Orthorhombic VZn5Pt3 from first principles

This crystal was built from VPd8 (I4/mmm) by replacing Pd by Zn, then replacing 37.5% of the Zn by Pt in an ordered pattern.

r2SCAN: meta-GGA DFT, gave the structure
HSE06: hybrid DFT, relaxed for itself
PBEsol: plane-wave DFT, relaxed for itself

Computing times, on virtual CPUs of a shared AMD EPYC server
Method | k-points | One run
r2SCAN | 10×10×10 | 3.7 min on 6 CPUs
PBEsol | 10×10×10 | 4.9 min on 2 CPUs
r2SCAN+rVV10 | 10×10×10 | 2.6 min on 4 CPUs
HSE06 | 10×10×10 | 6.8 min on 16 CPUs
HISS | 10×10×10 | 5.8 min on 16 CPUs
One run is the wall time to compute the 9-atom cell from scratch, at fixed geometry with those k-points, plus any analysis of its bands, orbitals and charges, which differs between methods.

r2SCAN tends to overstate a metal's moments. HSE06 tends to make a metal's bands too wide and its moments too large, so a GGA is often nearer to measurement. The density of states is a broadened average over interpolated bands, and can be 20% or more from the value at the Fermi level itself. Bulk VZn5Pt3 was computed with parallel spins. At its relaxed geometry under PBEsol, the lower of two antiparallel starts ends within 15 meV per magnetic atom, so the true order is left open. That test may not hold for r2SCAN, which finds much larger moments.

Property | Method and value
Formation energy (eV/atom) | r2SCAN gives −0.440, HSE06 gives −0.540, PBEsol gives −0.376
Spin moment per atom (μB) | r2SCAN gives 0.25, HSE06 gives 0.28, PBEsol gives 0.15
Volume per atom (Å³) | r2SCAN gives 14.21, HSE06 gives 14.51, PBEsol gives 13.91
Density of states within 0.4 eV of E_F (states/eV per atom) | r2SCAN gives 0.47, HSE06 gives 0.28, PBEsol gives 0.57

It has no band gap in r2SCAN. It has none in HSE06 either.

At 0 K, the machine-learned potential MACE-MPA-0 finds no imaginary vibration in a supercell of 72 atoms.

The crystal is orthorhombic (Imm2). Its primitive cell in POSCAR format:
VZn5Pt3
1.0
-4.0562 4.2067 1.8743
4.0562 -4.2067 1.8743
4.0562 4.2067 -1.8743
V Pt Zn
1 3 5
Direct
0 0.0005 0.0005
0.3352 0.333 0.6683
0.6648 0.333 0.9978
0 0.3331 0.3331
0.668 0.6692 0.3372
0.332 0.6692 0.0011
0 0.6671 0.6671
0.3321 0.9975 0.3296
0.6679 0.9975 0.6653